Relaxed structures: V4In2CN

In V4In2CN, one C atom in 4 was replaced by O, Si or P. All runs used one cell of 32 atoms, in which the atoms and the lattice relaxed.

V4In2CN (P-3m1), relaxed in r2SCAN:
{"group": "P-3m1", "cell": {"a": 3.007, "c": 13.415}, "sites": [["C", "1a", 0, 0, 0], ["In", "2d", "1/3", "2/3", 0.2515], ["N", "1b", 0, 0, 0.5], ["V", "2d", "1/3", "2/3", 0.575], ["V", "2d", "1/3", "2/3", 0.9218]]}

V4In2CN (P-3m1), relaxed in HSEsol:
{"group": "P-3m1", "cell": {"a": 2.969, "c": 13.192}, "sites": [["C", "1a", 0, 0, 0], ["In", "2d", "1/3", "2/3", 0.2519], ["N", "1b", 0, 0, 0.5], ["V", "2d", "1/3", "2/3", 0.5741], ["V", "2d", "1/3", "2/3", 0.9217]]}

V4In2CN (P-3m1), relaxed in HSE06:
{"group": "P-3m1", "cell": {"a": 2.997, "c": 13.28}, "sites": [["C", "1a", 0, 0, 0], ["In", "2d", "1/3", "2/3", 0.252], ["N", "1b", 0, 0, 0.5], ["V", "2d", "1/3", "2/3", 0.5734], ["V", "2d", "1/3", "2/3", 0.9223]]}

O substituting for C in V4In2CN (P-3m1), 1 in 4, relaxed in r2SCAN:
{"group": "P-3m1", "cell": {"a": 6.031, "c": 13.351}, "sites": [["C", "3e", 0, 0.5, 0], ["In", "2d", "1/3", "2/3", 0.2503], ["In", "6i", 0.1667, 0.3334, 0.7483], ["N", "1b", 0, 0, 0.5], ["N", "3f", 0, 0.5, 0.5], ["O", "1a", 0, 0, 0], ["V", "2d", "1/3", "2/3", 0.5748], ["V", "2d", "1/3", "2/3", 0.9225], ["V", "6i", 0.1667, 0.3334, 0.4253], ["V", "6i", 0.1687, 0.3373, 0.078]]}

O substituting for C in V4In2CN (P-3m1), 1 in 4, relaxed in PBEsol:
{"group": "P-3m1", "cell": {"a": 5.986, "c": 13.275}, "sites": [["C", "3e", 0, 0.5, 0], ["In", "2d", "1/3", "2/3", 0.2502], ["In", "6i", 0.1667, 0.3334, 0.7483], ["N", "1b", 0, 0, 0.5], ["N", "3f", 0, 0.5, 0.5], ["O", "1a", 0, 0, 0], ["V", "2d", "1/3", "2/3", 0.575], ["V", "2d", "1/3", "2/3", 0.922], ["V", "6i", 0.1667, 0.3334, 0.425], ["V", "6i", 0.1682, 0.3364, 0.0781]]}

O substituting for C in V4In2CN (P-3m1), 1 in 4, relaxed in HSEsol:
{"group": "P-3m1", "cell": {"a": 5.969, "c": 13.089}, "sites": [["C", "3e", 0, 0.5, 0], ["In", "2d", "1/3", "2/3", 0.2497], ["In", "6i", 0.1667, 0.3334, 0.7479], ["N", "1b", 0, 0, 0.5], ["N", "3f", 0, 0.5, 0.5], ["O", "1a", 0, 0, 0], ["V", "2d", "1/3", "2/3", 0.5737], ["V", "2d", "1/3", "2/3", 0.9229], ["V", "6i", 0.1669, 0.3338, 0.4264], ["V", "6i", 0.1677, 0.3354, 0.0773]]}

O substituting for C in V4In2CN (P-3m1), 1 in 4, relaxed in HSE06:
{"group": "P-3m1", "cell": {"a": 6.209, "c": 12.778}, "sites": [["C", "3e", 0, 0.5, 0], ["In", "2d", "1/3", "2/3", 0.2497], ["In", "6i", 0.1665, 0.333, 0.7475], ["N", "1b", 0, 0, 0.5], ["N", "3f", 0, 0.5, 0.5], ["O", "1a", 0, 0, 0], ["V", "2d", "1/3", "2/3", 0.5674], ["V", "2d", "1/3", "2/3", 0.9291], ["V", "6i", 0.1666, 0.3333, 0.4331], ["V", "6i", 0.1673, 0.3346, 0.0707]]}

Si substituting for C in V4In2CN (P-3m1), 1 in 4, relaxed in r2SCAN:
{"group": "P-3m1", "cell": {"a": 6.212, "c": 13.212}, "sites": [["C", "3e", 0, 0.5, 0], ["In", "2d", "1/3", "2/3", 0.263], ["In", "6i", 0.1672, 0.3345, 0.7461], ["N", "1b", 0, 0, 0.5], ["N", "3f", 0, 0.5, 0.5], ["Si", "1a", 0, 0, 0], ["V", "2d", "1/3", "2/3", 0.567], ["V", "2d", "1/3", "2/3", 0.9213], ["V", "6i", 0.1663, 0.3325, 0.432], ["V", "6i", 0.1852, 0.3704, 0.0831]]}

Si substituting for C in V4In2CN (P-3m1), 1 in 4, relaxed in PBEsol:
{"group": "P-3m1", "cell": {"a": 6.124, "c": 13.216}, "sites": [["C", "3e", 0, 0.5, 0], ["In", "2d", "1/3", "2/3", 0.262], ["In", "6i", 0.1672, 0.3344, 0.7467], ["N", "1b", 0, 0, 0.5], ["N", "3f", 0, 0.5, 0.5], ["Si", "1a", 0, 0, 0], ["V", "2d", "1/3", "2/3", 0.5701], ["V", "2d", "1/3", "2/3", 0.9211], ["V", "6i", 0.1662, 0.3324, 0.4293], ["V", "6i", 0.1846, 0.3692, 0.0841]]}

Si substituting for C in V4In2CN (P-3m1), 1 in 4, relaxed in HSEsol:
{"group": "P-3m1", "cell": {"a": 6.155, "c": 12.973}, "sites": [["C", "3e", 0, 0.5, 0], ["In", "2d", "1/3", "2/3", 0.2644], ["In", "6i", 0.1671, 0.3343, 0.7461], ["N", "1b", 0, 0, 0.5], ["N", "3f", 0, 0.5, 0.5], ["Si", "1a", 0, 0, 0], ["V", "2d", "1/3", "2/3", 0.5656], ["V", "2d", "1/3", "2/3", 0.9215], ["V", "6i", 0.1661, 0.3322, 0.434], ["V", "6i", 0.1862, 0.3724, 0.0828]]}

Si substituting for C in V4In2CN (P-3m1), 1 in 4, relaxed in HSE06:
{"group": "P-3m1", "cell": {"a": 6.209, "c": 13.095}, "sites": [["C", "3e", 0, 0.5, 0], ["In", "2d", "1/3", "2/3", 0.2646], ["In", "6i", 0.1671, 0.3343, 0.7463], ["N", "1b", 0, 0, 0.5], ["N", "3f", 0, 0.5, 0.5], ["Si", "1a", 0, 0, 0], ["V", "2d", "1/3", "2/3", 0.5651], ["V", "2d", "1/3", "2/3", 0.9222], ["V", "6i", 0.1661, 0.3322, 0.4346], ["V", "6i", 0.1868, 0.3737, 0.082]]}

P substituting for C in V4In2CN (P-3m1), 1 in 4, relaxed in r2SCAN:
{"group": "P-3m1", "cell": {"a": 6.195, "c": 13.203}, "sites": [["C", "3e", 0, 0.5, 0], ["In", "2d", "1/3", "2/3", 0.2609], ["In", "6i", 0.1673, 0.3346, 0.746], ["N", "1b", 0, 0, 0.5], ["N", "3f", 0, 0.5, 0.5], ["P", "1a", 0, 0, 0], ["V", "2d", "1/3", "2/3", 0.5677], ["V", "2d", "1/3", "2/3", 0.9216], ["V", "6i", 0.1663, 0.3326, 0.4314], ["V", "6i", 0.1823, 0.3645, 0.0823]]}

P substituting for C in V4In2CN (P-3m1), 1 in 4, relaxed in PBEsol:
{"group": "P-3m1", "cell": {"a": 6.111, "c": 13.204}, "sites": [["C", "3e", 0, 0.5, 0], ["In", "2d", "1/3", "2/3", 0.26], ["In", "6i", 0.1672, 0.3345, 0.7466], ["N", "1b", 0, 0, 0.5], ["N", "3f", 0, 0.5, 0.5], ["P", "1a", 0, 0, 0], ["V", "2d", "1/3", "2/3", 0.5706], ["V", "2d", "1/3", "2/3", 0.9213], ["V", "6i", 0.1663, 0.3326, 0.4289], ["V", "6i", 0.1817, 0.3634, 0.083]]}

P substituting for C in V4In2CN (P-3m1), 1 in 4, relaxed in HSEsol:
{"group": "P-3m1", "cell": {"a": 6.142, "c": 12.945}, "sites": [["C", "3e", 0, 0.5, 0], ["In", "2d", "1/3", "2/3", 0.2623], ["In", "6i", 0.1673, 0.3346, 0.7459], ["N", "1b", 0, 0, 0.5], ["N", "3f", 0, 0.5, 0.5], ["P", "1a", 0, 0, 0], ["V", "2d", "1/3", "2/3", 0.5658], ["V", "2d", "1/3", "2/3", 0.9219], ["V", "6i", 0.1661, 0.3323, 0.4336], ["V", "6i", 0.1829, 0.3659, 0.082]]}

P substituting for C in V4In2CN (P-3m1), 1 in 4, relaxed in HSE06:
{"group": "P-3m1", "cell": {"a": 6.195, "c": 13.067}, "sites": [["C", "3e", 0, 0.5, 0], ["In", "2d", "1/3", "2/3", 0.2625], ["In", "6i", 0.1672, 0.3345, 0.7461], ["N", "1b", 0, 0, 0.5], ["N", "3f", 0, 0.5, 0.5], ["P", "1a", 0, 0, 0], ["V", "2d", "1/3", "2/3", 0.5654], ["V", "2d", "1/3", "2/3", 0.9224], ["V", "6i", 0.1661, 0.3322, 0.4342], ["V", "6i", 0.1836, 0.3671, 0.0812]]}
